Relaxed structures: InGaAl2N4

In InGaAl2N4, a fraction x of the Ga atoms was replaced by B. Every composition used one cell of 16 atoms with 2 of these sites, and the atoms and the lattice relaxed.

InBAl2N4 (Pm), relaxed in PBEsol (Quantum ESPRESSO):
{"group": "Pm", "cell": {"a": 5.007, "b": 3.095, "c": 5.38, "beta": 91.41}, "sites": [["Al", "1b", 0.007, 0.5, 0.1596], ["Al", "1b", 0.4875, 0.5, 0.8265], ["B", "1a", 0.0134, 0, 0.6534], ["In", "1a", 0.5114, 0, 0.3554], ["N", "1a", 0.3194, 0, 0.6955], ["N", "1a", 0.9306, 0, 0.3668], ["N", "1b", 0.3724, 0.5, 0.1413], ["N", "1b", 0.8781, 0.5, 0.8016]]}
